Orthorhombic PtRu5 from first principles

This crystal was built from PtNi5 (Pmmm; itself made from Ni by substitution) by replacing Ni by Ru.

The geometry is from PBE (VASP, 500 eV cutoff) under symmetry constraints. Values from the machine-learned potential PET-OMat-S follow a separate relaxation.

Computing times, on virtual CPUs of a shared server
Method | k-points | One run
PBE (VASP) | 15×11×5 | 2.1 min on 2 CPUs
PET-OMat-S | n/a | under 1 s on 1 CPU
One run is the wall time to compute the 6-atom cell from scratch, at fixed geometry with those k-points, plus any analysis of its bands, orbitals and charges, which differs between methods.

The density of states is a broadened average over interpolated bands, and can be 20% or more from the value at the Fermi level itself.

The crystal is orthorhombic (Pmmm). Its primitive cell in POSCAR format:
PtRu5
1.0
0 2.7055 0
0 0 3.8278
8.1634 0 0
Ru Pt
5 1
Direct
0.5 0.5 0.8233
0 0 0.6639
0.5 0.5 0.5
0 0 0.3361
0.5 0.5 0.1767
0 0 0

Property | Method and value
Formation energy (eV/atom) | PBE gives 0.060, PET-OMat-S gives 0.064
Volume per atom (Å³) | PBE gives 14.09, PET-OMat-S gives 14.09
Bulk modulus (GPa) | PET-OMat-S gives 284
Density of states at E_F (states/eV per atom) | PBE gives 1.08

It has no band gap in PBE, and the states at the Fermi level are mainly Ru d.

At 0 K, PET-OMat-S finds no imaginary vibration in a supercell of 48 atoms. In PBE it is unstable against its elements.